Relaxed structures from a DFT study of Pd on Hf's site in HfO2 (P42/nmc)

They can include metastable forms and reference structures, such as a clean host or a free molecule. Learned potentials proposed many of the starting structures, and made any amorphous part.

A periodic cell (Hf19O40Pd, charge +2), relaxed in HSE06:
60
Lattice="3.5764 7.1528 -5.2019 3.5764 7.1528 5.2019 7.1528 -3.5764 -5.2019" pbc="T T T"
O 9.784 2.48 -8.132
O 8.078 4.378 -7.555
Hf 6.244 4.477 -6.666
Hf 9.775 4.577 -6.441
O 5.943 6.164 -5.622
O 13.426 9.991 -5.468
O 9.906 2.724 -5.432
O 6.3 2.871 -5.374
O 9.862 6.363 -5.368
O 8.135 4.572 -4.958
O 11.864 8.032 -4.961
O 7.99 1.006 -4.918
O 7.912 8.025 -4.912
Hf 8.037 -0.787 -3.956
Hf 4.392 6.226 -3.982
Hf 8.101 2.797 -3.928
Hf 8.003 9.778 -3.86
Hf 11.596 9.865 -3.896
Hf 4.619 2.705 -3.786
Hf 8.213 6.296 -3.838
Hf 11.688 6.408 -3.721
O 6.301 6.5 -3.143
O 6.286 -0.931 -2.791
O 6.37 2.683 -2.751
O 9.882 2.725 -2.835
O 2.794 2.8 -2.829
O 9.904 6.256 -2.771
O 6.193 9.567 -2.82
O 9.812 9.81 -2.81
O 7.974 11.585 -2.459
O 8.104 0.835 -2.369
O 4.636 4.568 -2.421
O 8.072 4.559 -2.356
O 4.474 0.876 -2.284
O 4.307 7.703 -2.272
O 8.124 8.006 -2.251
O 11.616 8.012 -2.29
Pd 6.158 7.839 -1.775
Hf 2.789 4.543 -1.395
Hf 6.31 0.873 -1.341
Hf 9.929 4.601 -1.326
Hf 6.25 11.868 -1.321
Hf 2.674 0.931 -1.179
Hf 6.343 4.386 -1.22
Hf 9.839 8.179 -1.164
O 6.194 6.339 -0.489
O 6.318 2.573 -0.183
O 2.654 2.781 -0.21
O 9.858 6.298 -0.192
O 5.579 8.91 -0.149
O 4.569 4.414 0.193
O 7.645 11.414 0.194
O 0.911 0.96 0.289
O 7.944 4.523 0.274
O 4.42 8.148 0.288
O 8.276 8.148 0.371
Hf 4.511 6.167 1.225
Hf 8.114 6.35 1.271
O 6.289 6.155 2.181
O 4.559 8.126 2.864

A periodic cell (Hf19O40Pd, charge +1, net moment 1 μB), relaxed in HSE06:
60
Lattice="3.5764 7.1528 -5.2019 3.5764 7.1528 5.2019 7.1528 -3.5764 -5.2019" pbc="T T T"
O 9.872 2.816 -8.069
O 8.028 4.485 -7.535
Hf 9.917 4.437 -6.549
Hf 6.279 4.459 -6.455
O 6.148 2.658 -5.456
O 9.957 2.689 -5.459
O 6.274 6.288 -5.519
O 13.348 9.852 -5.477
O 9.9 6.156 -5.372
O 8.057 0.927 -4.971
O 8.047 4.411 -4.975
O 4.428 4.514 -5.004
O 8.132 8.008 -4.853
O 11.642 8.009 -4.911
Hf 8.113 -0.847 -3.895
Hf 8.061 2.671 -3.85
Hf 4.459 2.757 -3.933
Hf 8.015 6.178 -3.911
Hf 4.495 6.261 -3.91
Hf 8.056 9.824 -3.915
Hf 11.636 9.833 -3.936
Hf 11.556 6.28 -3.811
O 6.257 5.894 -3.011
O 6.295 10.193 -3.008
O 2.681 2.556 -2.924
O 9.875 2.56 -2.901
O 6.246 2.797 -2.901
O 9.823 9.693 -2.859
O 6.361 -1.049 -2.791
O 9.753 6.417 -2.794
O 4.374 4.397 -2.392
O 8.175 11.693 -2.393
O 4.589 0.829 -2.294
O 7.977 0.952 -2.334
O 8.148 4.404 -2.344
O 11.674 8.025 -2.33
O 4.76 8.04 -2.216
O 7.78 8.057 -2.185
Hf 2.693 0.885 -1.431
Hf 6.25 4.403 -1.436
Hf 6.304 11.683 -1.437
Hf 9.811 8.064 -1.335
Hf 6.303 0.82 -1.162
Hf 2.693 4.456 -1.249
Hf 9.817 4.53 -1.166
Pd 6.28 8.044 -0.932
O 6.157 6.221 -0.372
O 6.349 9.866 -0.358
O 2.689 2.632 -0.309
O 6.327 2.655 -0.272
O 9.781 6.342 -0.169
O 4.524 4.413 0.198
O 0.827 0.916 0.339
O 8.026 4.502 0.28
O 7.846 8.017 0.329
O 4.677 8.066 0.31
Hf 4.508 6.174 1.262
Hf 8.141 6.225 1.395
O 6.283 6.388 2.267
O 4.375 8.112 2.903

A periodic cell (Hf19O40Pd), relaxed in HSE06:
60
Lattice="3.5764 7.1528 -5.2019 3.5764 7.1528 5.2019 7.1528 -3.5764 -5.2019" pbc="T T T"
O 9.867 2.802 -8.08
O 8.035 4.487 -7.524
Hf 9.936 4.445 -6.575
Hf 6.291 4.476 -6.437
O 6.155 2.644 -5.477
O 9.952 2.703 -5.48
O 6.277 6.315 -5.51
O 13.37 9.836 -5.482
O 9.925 6.155 -5.409
O 4.491 4.536 -4.985
O 8.092 0.919 -4.946
O 8.014 4.426 -4.947
O 8.152 8 -4.863
O 11.593 8.037 -4.899
Hf 8.118 -0.851 -3.875
Hf 8.063 2.672 -3.858
Hf 4.455 2.776 -3.944
Hf 8.014 6.196 -3.881
Hf 4.501 6.284 -3.894
Hf 8.05 9.792 -3.891
Hf 11.639 9.833 -3.918
Hf 11.59 6.288 -3.846
O 6.255 5.91 -3.006
O 6.296 10.173 -2.998
O 2.686 2.579 -2.911
O 9.88 2.591 -2.921
O 6.245 2.767 -2.921
O 9.834 9.714 -2.871
O 6.339 -1.026 -2.825
O 9.784 6.387 -2.829
O 4.371 4.399 -2.377
O 8.178 11.689 -2.378
O 4.573 0.832 -2.298
O 7.989 0.948 -2.32
O 8.138 4.408 -2.327
O 11.667 8.027 -2.322
O 4.72 8.039 -2.217
O 7.827 8.052 -2.208
Hf 2.699 0.884 -1.437
Hf 6.241 4.411 -1.427
Hf 9.771 8.058 -1.374
Hf 6.317 11.671 -1.428
Hf 6.293 0.837 -1.181
Hf 2.681 4.438 -1.232
Hf 9.832 4.515 -1.183
Pd 6.266 8.045 -0.885
O 6.191 6.145 -0.38
O 6.314 9.945 -0.359
O 2.676 2.604 -0.299
O 6.301 2.669 -0.278
O 9.755 6.349 -0.208
O 4.459 4.388 0.22
O 0.797 0.925 0.342
O 8.071 4.476 0.294
O 4.697 8.047 0.333
O 7.818 8.035 0.346
Hf 4.513 6.148 1.25
Hf 8.115 6.221 1.361
O 6.281 6.364 2.275
O 4.398 8.107 2.908

A periodic cell (Hf19O40Pd, charge -1, net moment 1 μB), relaxed in HSE06:
60
Lattice="3.5764 7.1528 -5.2019 3.5764 7.1528 5.2019 7.1528 -3.5764 -5.2019" pbc="T T T"
O 9.778 2.749 -7.961
O 8.111 4.703 -7.392
Hf 10.013 4.504 -6.477
Hf 6.375 4.418 -6.367
O 6.378 6.343 -5.61
O 6.143 2.59 -5.475
O 9.872 2.731 -5.415
O 9.723 6.247 -5.369
O 13.348 9.737 -5.397
O 4.578 4.561 -5.019
O 8.051 8.175 -5.041
O 8.133 0.959 -4.833
O 7.932 4.431 -4.808
O 11.508 7.94 -4.816
Hf 8.173 -0.915 -3.964
Hf 4.436 2.712 -4.046
Hf 7.949 6.38 -4.014
Hf 11.664 9.786 -3.976
Hf 4.413 6.229 -3.812
Hf 8.186 9.83 -3.838
Hf 4.685 -0.899 -3.737
Hf 8.114 2.702 -3.727
Hf 11.439 6.209 -3.698
O 6.253 5.872 -3.063
O 6.351 10.216 -3.093
O 6.196 2.718 -2.91
O 9.98 2.661 -2.853
O 9.962 9.816 -2.793
O 6.482 -0.892 -2.73
O 9.629 6.182 -2.741
O 7.991 8.086 -2.493
O 4.635 0.851 -2.386
O 4.26 4.355 -2.442
O 8.302 11.721 -2.446
O 4.683 8.012 -2.251
O 8.1 1.085 -2.195
O 11.577 7.872 -2.244
O 8.059 4.185 -2.123
Hf 2.767 0.912 -1.523
Hf 6.122 4.382 -1.49
Hf 6.461 11.669 -1.472
Hf 9.682 8 -1.339
Hf 6.351 0.888 -1.219
Hf 2.584 4.511 -1.177
Hf 9.812 4.465 -1.147
Pd 6.269 8.012 -0.915
O 5.926 6.131 -0.516
O 6.589 9.917 -0.531
O 2.446 2.613 -0.439
O 6.355 2.719 -0.21
O 9.889 6.323 -0.148
O 4.369 4.348 0.164
O 7.957 7.923 0.2
O 4.396 8.108 0.341
O 0.726 0.82 0.403
O 8.179 4.509 0.427
Hf 4.548 6.171 1.175
O 6.316 6.522 2.094
O 6.236 9.587 2.088
O 4.403 8.152 2.998

A periodic cell (Hf19O40Pd, charge -2), relaxed in HSE06:
60
Lattice="3.5764 7.1528 -5.2019 3.5764 7.1528 5.2019 7.1528 -3.5764 -5.2019" pbc="T T T"
O 9.755 2.349 -8.177
O 8.073 4.488 -7.472
Hf 6.255 4.528 -6.412
Hf 9.764 4.617 -6.411
O 6.394 2.707 -5.495
O 9.748 2.776 -5.538
O 13.599 9.755 -5.521
O 6.341 6.364 -5.444
O 9.777 6.401 -5.404
O 11.652 8.036 -4.969
O 7.995 8.218 -5.043
O 8.086 0.966 -4.931
O 4.782 4.482 -4.831
O 8.059 4.573 -4.844
Hf 7.987 -0.823 -4.036
Hf 4.418 2.67 -3.917
Hf 8.038 2.76 -3.88
Hf 4.453 6.251 -3.869
Hf 7.956 6.474 -3.93
Hf 11.601 9.821 -3.918
Hf 11.463 6.306 -3.793
Hf 8.091 9.863 -3.829
O 2.606 2.582 -2.966
O 9.883 2.609 -2.953
O 6.217 2.609 -2.882
O 6.288 6.006 -2.894
O 9.694 5.99 -2.879
O 6.194 9.816 -2.944
O 9.875 9.943 -2.85
O 6.29 -0.877 -2.832
O 8.187 8.075 -2.544
O 8.026 0.942 -2.37
O 4.442 0.874 -2.345
O 4.397 4.323 -2.274
O 4.246 7.697 -2.325
O 11.467 7.901 -2.336
O 8.075 11.617 -2.32
O 8.024 4.139 -2.143
Hf 6.24 1.006 -1.362
Hf 6.188 4.53 -1.359
Hf 6.226 11.676 -1.402
Hf 2.646 0.957 -1.328
Hf 9.827 4.447 -1.273
Hf 2.586 4.551 -1.29
Pd 5.53 8.767 -1.325
Hf 9.701 8.099 -1.246
O 2.495 2.716 -0.361
O 9.981 6.274 -0.332
O 6.642 10.007 -0.333
O 6.302 2.755 -0.218
O 6.324 6.011 -0.026
O 0.912 0.878 0.301
O 4.275 4.47 0.288
O 8.281 8.005 0.344
O 4.484 8.116 0.287
O 8.397 4.442 0.41
Hf 4.567 6.254 1.286
Hf 8.004 6.255 1.325
O 6.261 6.258 2.439
O 4.449 7.995 2.859

A periodic cell (Hf19O40Pd, charge -3, net moment 1 μB), relaxed in HSE06:
60
Lattice="3.5764 7.1528 -5.2019 3.5764 7.1528 5.2019 7.1528 -3.5764 -5.2019" pbc="T T T"
O 9.779 2.397 -8.132
O 8.16 4.506 -7.525
Hf 9.952 4.523 -6.46
Hf 6.405 4.48 -6.421
O 9.568 2.712 -5.589
O 9.62 6.307 -5.565
O 6.322 6.296 -5.464
O 13.327 9.721 -5.483
O 6.319 2.705 -5.406
O 4.518 4.441 -4.973
O 7.943 8.206 -4.955
O 7.983 0.875 -4.795
O 7.951 4.489 -4.843
O 11.088 8.107 -4.684
Hf 8.042 -1.058 -4.008
Hf 8.044 6.376 -3.971
Hf 4.514 2.698 -3.852
Hf 4.462 6.228 -3.86
Hf 11.597 6.255 -3.872
Hf 8.175 9.933 -3.856
Hf 11.641 9.878 -3.932
Hf 8.084 2.689 -3.834
O 9.77 5.849 -2.991
O 6.258 10.045 -3.025
O 6.34 -0.709 -2.9
O 2.701 2.596 -2.929
O 9.947 2.659 -2.933
O 6.272 6.034 -2.943
O 6.222 2.666 -2.845
O 9.93 9.914 -2.766
O 4.3 7.971 -2.575
O 8.338 7.881 -2.503
O 8.217 11.677 -2.374
O 4.496 0.947 -2.304
O 4.437 4.401 -2.299
O 8.027 4.205 -2.198
O 11.546 7.793 -2.225
O 8.085 1.157 -2.14
Hf 9.866 4.41 -1.37
Hf 6.253 4.598 -1.353
Hf 6.391 11.64 -1.431
Hf 2.727 0.904 -1.335
Hf 6.294 1.011 -1.266
Hf 2.627 4.48 -1.264
Pd 6.873 8.754 -1.299
Hf 9.856 8.084 -1.174
O 2.437 2.651 -0.368
O 9.929 6.214 -0.337
O 6.161 2.878 -0.202
O 5.814 10.169 -0.209
O 6.277 6.107 -0.063
O 0.843 0.748 0.146
O 4.205 4.511 0.296
O 8.248 4.491 0.321
O 4.24 8.022 0.288
O 8.204 8.046 0.353
Hf 4.651 6.309 1.3
Hf 8.103 6.253 1.33
O 6.379 6.292 2.418
O 4.549 7.969 2.821

A periodic cell (Hf19O40Pd, charge -4), relaxed in HSE06:
60
Lattice="3.5764 7.1528 -5.2019 3.5764 7.1528 5.2019 7.1528 -3.5764 -5.2019" pbc="T T T"
O 9.838 2.462 -8.11
O 8.209 4.51 -7.527
Hf 6.398 4.438 -6.456
Hf 9.98 4.501 -6.486
O 6.59 2.585 -5.672
O 9.612 2.721 -5.591
O 6.358 6.286 -5.469
O 9.719 6.281 -5.543
O 13.441 9.71 -5.471
O 8.025 8.111 -5.052
O 4.847 4.381 -4.909
O 8.147 0.798 -4.818
O 7.979 4.506 -4.83
O 11.025 8.159 -4.748
Hf 8.029 6.377 -3.976
Hf 8.102 9.855 -3.953
Hf 8.085 -1.065 -3.948
Hf 4.301 2.659 -3.874
Hf 8.018 2.657 -3.92
Hf 4.504 6.173 -3.896
Hf 11.551 6.336 -3.91
Hf 11.68 9.849 -3.881
O 6.178 2.584 -3.016
O 6.276 10.078 -3
O 9.892 10.095 -2.979
O 6.34 -0.741 -2.91
O 9.877 2.634 -2.948
O 6.293 6.045 -2.931
O 9.757 6.057 -2.864
O 2.566 2.51 -2.767
O 8.229 8.102 -2.583
O 4.377 7.968 -2.529
O 4.427 0.893 -2.387
O 4.398 4.366 -2.319
O 11.555 7.929 -2.298
O 8.171 11.738 -2.319
O 8.053 1.093 -2.159
O 8.008 4.197 -2.219
Hf 6.346 11.601 -1.489
Hf 6.219 4.601 -1.361
Hf 2.676 0.875 -1.327
Hf 6.22 1.001 -1.341
Hf 9.82 4.344 -1.34
Hf 9.749 7.946 -1.299
Hf 2.6 4.466 -1.209
Pd 6.354 8.858 -0.828
O 6.022 2.846 -0.386
O 2.63 2.607 -0.269
O 9.952 6.156 -0.32
O 6.286 6.123 -0.079
O 0.915 0.763 0.195
O 8.218 4.436 0.304
O 4.222 4.55 0.296
O 8.348 8.03 0.315
O 6.102 10.651 0.282
O 4.223 8.049 0.364
Hf 4.617 6.28 1.34
Hf 8.097 6.256 1.303
O 6.373 6.248 2.399
O 4.472 7.863 2.889

A periodic cell (Hf19O40Pd, charge +2, net moment 2 μB), relaxed in HSE06:
60
Lattice="3.5764 7.1528 -5.2019 3.5764 7.1528 5.2019 7.1528 -3.5764 -5.2019" pbc="T T T"
O 9.883 2.898 -8.162
O 9.96 6.137 -7.923
O 8.027 4.512 -7.598
Hf 9.901 4.378 -6.581
Hf 6.274 4.407 -6.506
Hf 9.876 7.911 -6.301
O 6.025 2.624 -5.468
O 10.024 2.632 -5.523
O 6.372 6.247 -5.543
O 13.149 9.937 -5.549
O 9.886 6.075 -5.324
O 8.031 4.27 -5.064
O 8.059 0.884 -4.986
O 4.398 4.616 -5.017
O 11.567 8.021 -4.866
O 8.216 7.965 -4.674
Hf 4.418 2.841 -3.968
Hf 8.065 6.035 -4.019
Hf 11.621 9.91 -3.995
Hf 8.063 9.822 -3.896
Hf 8.134 -0.9 -3.828
Hf 8.047 2.597 -3.834
Hf 4.572 6.302 -3.847
Hf 11.571 6.303 -3.778
Hf 4.592 -0.865 -3.698
O 6.352 6.006 -2.982
O 6.299 10.204 -2.975
O 9.859 2.537 -2.94
O 6.212 2.787 -2.932
O 2.697 2.618 -2.836
O 9.85 9.735 -2.822
O 9.709 6.465 -2.729
O 8.174 4.378 -2.432
O 4.418 4.48 -2.417
O 8.153 11.689 -2.397
O 7.955 0.963 -2.316
O 11.74 8.051 -2.331
O 4.556 0.748 -2.166
O 4.726 8.099 -2.206
O 7.783 8.269 -1.982
Hf 6.32 4.316 -1.467
Hf 2.628 0.847 -1.413
Hf 6.288 11.716 -1.41
Hf 9.988 8.063 -1.31
Hf 2.76 4.35 -1.244
Hf 9.793 4.615 -1.179
Pd 6.205 8.101 -0.808
O 5.981 6.226 -0.594
O 2.743 2.565 -0.253
O 6.33 2.636 -0.283
O 6.273 9.962 -0.312
O 9.736 6.375 -0.1
O 4.539 4.371 0.184
O 7.82 4.656 0.203
O 0.842 0.898 0.301
O 4.67 8.061 0.376
O 7.666 8.041 0.509
Hf 4.441 6.115 1.25
O 6.229 6.387 2.197
O 4.335 8.166 2.908

A periodic cell (Hf19O40Pd, charge -4), relaxed in HSE06:
60
Lattice="3.5764 7.1528 -5.2019 3.5764 7.1528 5.2019 7.1528 -3.5764 -5.2019" pbc="T T T"
O 9.746 2.263 -8.238
O 8.135 4.246 -7.386
Hf 6.252 4.476 -6.526
Hf 9.82 4.625 -6.359
O 6.552 6.322 -5.668
O 6.618 2.677 -5.638
O 9.813 2.715 -5.566
O 13.753 9.756 -5.587
O 9.774 6.491 -5.448
O 8.054 8.247 -5.049
O 11.567 8.199 -4.981
O 8.165 0.869 -4.859
O 4.8 4.414 -4.875
O 8.19 4.561 -4.766
O 11.23 4.615 -4.72
Hf 7.996 6.463 -3.971
Hf 7.965 2.719 -3.923
Hf 4.362 6.264 -3.894
Hf 11.52 6.47 -3.945
Hf 7.947 -0.918 -3.829
Hf 4.212 2.74 -3.84
Hf 7.907 9.946 -3.84
Hf 11.516 9.918 -3.824
O 6.237 5.943 -3.102
O 9.774 2.528 -2.954
O 6.129 2.688 -2.934
O 6.152 10.018 -2.859
O 9.735 9.988 -2.9
O 6.169 -0.775 -2.808
O 9.756 6.085 -2.838
O 2.432 2.642 -2.733
O 8.098 8.087 -2.575
O 4.144 7.938 -2.494
O 4.316 0.959 -2.41
O 11.418 8.033 -2.362
O 7.918 0.943 -2.316
O 4.312 4.321 -2.3
O 7.989 11.626 -2.277
O 8.041 4.074 -2.165
Hf 6.16 4.535 -1.454
Hf 6.133 1.093 -1.366
Hf 6.136 11.599 -1.361
Hf 9.785 4.441 -1.286
Hf 2.487 4.54 -1.299
Hf 9.638 8.055 -1.311
Hf 2.631 1.034 -1.219
O 7.222 6.022 -0.646
Pd 5.765 7.407 -0.521
O 6.385 2.841 -0.302
O 10.034 6.277 -0.295
O 2.758 2.788 -0.224
O 6.208 10.061 -0.023
O 1.132 0.907 0.328
O 4.593 4.557 0.273
O 8.378 8.214 0.333
O 8.65 4.403 0.536
Hf 8.054 6.349 1.173
Hf 4.427 6.28 1.381
O 6.337 5.905 2.122
O 4.501 7.723 3.001

A periodic cell (Hf19O40Pd, charge +4, net moment 2 μB), relaxed in DD-RSH-CAM:
60
Lattice="3.5764 7.1528 -5.2019 3.5764 7.1528 5.2019 7.1528 -3.5764 -5.2019" pbc="T T T"
O 9.892 2.875 -8.011
O 9.904 6.038 -7.987
O 7.938 4.458 -7.637
Hf 6.12 4.465 -6.634
Hf 9.568 4.489 -6.452
O 6.085 6.225 -5.622
O 6.245 2.76 -5.486
O 9.835 2.695 -5.366
O 9.804 6.291 -5.351
O 13.515 9.891 -5.447
O 7.968 1.026 -4.991
O 4.359 4.34 -5.043
O 8.02 4.544 -5.029
O 7.933 8.074 -5.021
O 11.835 7.989 -4.911
O 4.711 8.084 -4.614
Hf 4.487 2.509 -4.033
Hf 7.921 2.787 -3.971
Hf 4.4 6.07 -4.028
Hf 8.004 -0.666 -3.939
Hf 8.064 6.342 -3.921
Hf 8.059 9.815 -3.937
Hf 11.644 9.845 -3.889
Hf 11.641 6.322 -3.751
O 6.124 6.784 -3.105
O 9.833 9.824 -2.885
O 2.754 2.631 -2.848
O 6.213 2.674 -2.793
O 9.623 2.782 -2.795
O 9.822 6.319 -2.795
O 6.176 9.653 -2.835
O 7.854 4.689 -2.465
O 7.871 11.597 -2.464
O 4.45 0.712 -2.366
O 8.018 0.791 -2.353
O 4.531 4.625 -2.43
O 8.114 8.114 -2.397
O 11.718 8.076 -2.371
Pd 6.345 8.104 -1.675
Hf 9.653 4.46 -1.421
Hf 6.22 0.799 -1.336
Hf 2.696 0.969 -1.289
Hf 6.214 4.27 -1.284
Hf 2.779 4.568 -1.335
Hf 9.904 8.033 -1.254
Hf 6.2 11.485 -1.201
O 4.515 8.064 -1.018
O 6.605 6.466 -0.591
O 10.161 6.066 -0.259
O 6.49 9.575 -0.341
O 6.288 2.541 -0.221
O 2.696 2.827 -0.235
O 7.991 4.45 0.133
O 4.64 4.542 0.174
O 8.537 7.888 0.35
O 4.525 8.025 0.388
Hf 8.062 6.181 1.344
Hf 4.249 6.177 1.44
O 6.177 6.148 2.079
O 4.426 8.008 2.912

A periodic cell (Hf19O40Pd, charge +3, net moment 1 μB), relaxed in DD-RSH-CAM:
60
Lattice="3.5764 7.1528 -5.2019 3.5764 7.1528 5.2019 7.1528 -3.5764 -5.2019" pbc="T T T"
O 9.881 2.88 -8.062
O 7.911 4.446 -7.663
Hf 6.123 4.483 -6.62
Hf 9.554 4.523 -6.492
O 6.087 6.232 -5.569
O 6.262 2.756 -5.507
O 13.569 9.865 -5.509
O 9.825 2.704 -5.442
O 9.767 6.331 -5.409
O 8.017 4.558 -5.054
O 7.981 1.027 -4.981
O 4.371 4.318 -5.027
O 7.932 8.089 -5.005
O 11.846 7.993 -4.913
O 4.69 8.077 -4.575
Hf 4.519 2.495 -4.007
Hf 7.946 2.808 -3.981
Hf 4.401 6.051 -4.011
Hf 7.993 -0.66 -3.929
Hf 8.064 6.344 -3.92
Hf 8.024 9.812 -3.911
Hf 11.619 9.846 -3.905
Hf 11.667 6.33 -3.741
O 6.134 6.696 -3.033
O 9.695 2.821 -2.889
O 9.812 9.795 -2.897
O 6.299 -1.096 -2.835
O 2.773 2.676 -2.834
O 6.235 2.66 -2.832
O 9.831 6.313 -2.834
O 6.167 9.626 -2.807
O 7.896 4.64 -2.485
O 7.881 11.584 -2.45
O 4.437 0.757 -2.376
O 4.531 4.631 -2.402
O 8.097 8.055 -2.358
O 11.714 8.077 -2.37
O 8.04 0.807 -2.342
Pd 6.337 8.025 -1.606
Hf 6.219 0.873 -1.352
Hf 9.695 4.437 -1.446
Hf 2.699 0.958 -1.288
Hf 2.769 4.54 -1.326
Hf 9.903 8.017 -1.26
Hf 6.245 4.448 -1.246
Hf 6.221 11.425 -1.199
O 4.496 8.068 -1.003
O 6.503 6.401 -0.452
O 10.206 6.064 -0.307
O 6.467 9.539 -0.291
O 6.311 2.61 -0.248
O 2.656 2.794 -0.23
O 8.054 4.436 0.134
O 4.567 4.492 0.2
O 8.564 7.891 0.36
O 4.427 8.063 0.386
Hf 7.977 6.192 1.267
Hf 4.315 6.18 1.356
O 6.165 6.162 2.2
O 4.463 8.064 2.913

A periodic cell (Hf19O40Pd, charge +2), relaxed in DD-RSH-CAM:
60
Lattice="3.5764 7.1528 -5.2019 3.5764 7.1528 5.2019 7.1528 -3.5764 -5.2019" pbc="T T T"
O 9.784 2.481 -8.137
O 8.079 4.379 -7.547
Hf 6.242 4.477 -6.67
Hf 9.777 4.574 -6.435
O 5.949 6.166 -5.626
O 13.428 9.997 -5.47
O 9.905 2.72 -5.436
O 6.3 2.873 -5.379
O 9.858 6.364 -5.371
O 11.864 8.035 -4.957
O 7.985 1.005 -4.913
O 8.144 4.569 -4.949
O 7.913 8.028 -4.905
Hf 8.04 -0.788 -3.957
Hf 4.391 6.232 -3.981
Hf 8.1 2.795 -3.928
Hf 8 9.777 -3.857
Hf 11.593 9.867 -3.894
Hf 4.621 2.71 -3.786
Hf 8.213 6.298 -3.837
Hf 11.69 6.405 -3.723
O 6.299 6.512 -3.146
O 6.291 -0.932 -2.791
O 6.37 2.684 -2.755
O 9.882 2.727 -2.838
O 2.795 2.803 -2.837
O 9.904 6.251 -2.777
O 6.19 9.545 -2.837
O 9.809 9.814 -2.813
O 7.969 11.584 -2.455
O 8.11 0.835 -2.364
O 4.635 4.563 -2.419
O 8.07 4.562 -2.351
O 4.475 0.877 -2.276
O 4.311 7.697 -2.262
O 11.613 8.01 -2.29
O 8.123 7.998 -2.242
Pd 6.152 7.832 -1.781
Hf 2.785 4.542 -1.402
Hf 6.313 0.873 -1.342
Hf 9.929 4.606 -1.329
Hf 6.251 11.88 -1.316
Hf 2.675 0.933 -1.175
Hf 6.342 4.386 -1.219
Hf 9.835 8.176 -1.162
O 6.184 6.339 -0.51
O 6.323 2.573 -0.187
O 2.654 2.783 -0.216
O 9.858 6.297 -0.193
O 5.567 8.904 -0.155
O 4.571 4.413 0.198
O 7.651 11.424 0.196
O 0.911 0.961 0.291
O 7.941 4.525 0.279
O 4.423 8.152 0.292
O 8.289 8.145 0.385
Hf 4.508 6.164 1.221
Hf 8.12 6.346 1.279
O 6.287 6.149 2.169
O 4.561 8.133 2.871

A periodic cell (Hf19O40Pd, charge +1, net moment 1 μB), relaxed in DD-RSH-CAM:
60
Lattice="3.5764 7.1528 -5.2019 3.5764 7.1528 5.2019 7.1528 -3.5764 -5.2019" pbc="T T T"
O 9.875 2.816 -8.077
O 8.029 4.486 -7.533
Hf 9.915 4.438 -6.551
Hf 6.288 4.461 -6.449
O 6.145 2.655 -5.463
O 9.961 2.691 -5.466
O 6.27 6.288 -5.52
O 13.345 9.857 -5.482
O 9.901 6.156 -5.376
O 8.064 0.93 -4.96
O 8.039 4.411 -4.961
O 4.416 4.51 -5
O 8.135 8.006 -4.851
O 11.643 8.006 -4.91
Hf 8.118 -0.845 -3.897
Hf 8.061 2.672 -3.851
Hf 4.459 2.755 -3.931
Hf 8.009 6.181 -3.908
Hf 4.5 6.259 -3.915
Hf 8.051 9.823 -3.917
Hf 11.636 9.832 -3.939
Hf 11.56 6.278 -3.809
O 6.253 5.89 -3.007
O 6.297 10.197 -3.004
O 2.681 2.553 -2.923
O 9.875 2.552 -2.907
O 6.246 2.804 -2.906
O 9.824 9.697 -2.866
O 6.365 -1.046 -2.796
O 9.755 6.409 -2.799
O 4.369 4.398 -2.385
O 8.18 11.691 -2.386
O 4.586 0.831 -2.299
O 7.976 0.954 -2.326
O 8.148 4.403 -2.335
O 11.673 8.024 -2.327
O 4.752 8.043 -2.215
O 7.792 8.052 -2.19
Hf 2.695 0.886 -1.427
Hf 6.246 4.392 -1.445
Hf 6.307 11.694 -1.446
Hf 9.807 8.062 -1.343
Hf 6.298 0.819 -1.164
Hf 2.686 4.455 -1.246
Hf 9.822 4.532 -1.168
Pd 6.274 8.044 -0.936
O 6.161 6.221 -0.361
O 2.693 2.633 -0.311
O 6.332 2.651 -0.277
O 6.349 9.866 -0.347
O 9.78 6.343 -0.173
O 4.536 4.417 0.203
O 0.825 0.918 0.342
O 8.026 4.505 0.283
O 7.839 8.017 0.324
O 4.676 8.066 0.309
Hf 4.507 6.176 1.262
Hf 8.138 6.227 1.398
O 6.283 6.389 2.269
O 4.38 8.107 2.9

A periodic cell (Hf19O40Pd), relaxed in DD-RSH-CAM:
60
Lattice="3.5764 7.1528 -5.2019 3.5764 7.1528 5.2019 7.1528 -3.5764 -5.2019" pbc="T T T"
O 9.868 2.805 -8.085
O 8.034 4.488 -7.52
Hf 9.938 4.447 -6.58
Hf 6.29 4.474 -6.437
O 6.151 2.641 -5.483
O 9.956 2.707 -5.486
O 6.277 6.315 -5.516
O 13.369 9.833 -5.488
O 9.928 6.153 -5.414
O 4.492 4.534 -4.983
O 8.096 0.92 -4.94
O 8.01 4.424 -4.941
O 8.155 8.001 -4.855
O 11.589 8.037 -4.893
Hf 8.118 -0.849 -3.875
Hf 8.063 2.672 -3.855
Hf 4.455 2.776 -3.946
Hf 8.014 6.195 -3.882
Hf 4.501 6.281 -3.895
Hf 8.05 9.795 -3.892
Hf 11.638 9.834 -3.918
Hf 11.589 6.289 -3.845
O 6.255 5.904 -3.014
O 6.296 10.178 -3.006
O 2.686 2.579 -2.915
O 9.881 2.587 -2.925
O 6.244 2.771 -2.926
O 9.833 9.711 -2.876
O 6.341 -1.026 -2.83
O 9.784 6.387 -2.833
O 4.37 4.397 -2.375
O 8.179 11.691 -2.375
O 4.573 0.828 -2.291
O 7.989 0.949 -2.315
O 8.138 4.408 -2.322
O 11.668 8.026 -2.318
O 4.723 8.039 -2.203
O 7.823 8.052 -2.194
Hf 2.699 0.884 -1.439
Hf 6.24 4.415 -1.432
Hf 9.77 8.056 -1.379
Hf 6.319 11.667 -1.433
Hf 6.294 0.838 -1.178
Hf 2.681 4.441 -1.23
Hf 9.83 4.514 -1.18
Pd 6.265 8.045 -0.878
O 6.19 6.151 -0.389
O 6.315 9.939 -0.367
O 2.677 2.605 -0.305
O 6.302 2.672 -0.285
O 9.751 6.351 -0.212
O 4.458 4.39 0.222
O 0.795 0.924 0.35
O 8.075 4.476 0.3
O 4.712 8.048 0.34
O 7.804 8.034 0.352
Hf 4.513 6.148 1.249
Hf 8.115 6.22 1.363
O 6.282 6.364 2.271
O 4.398 8.111 2.915
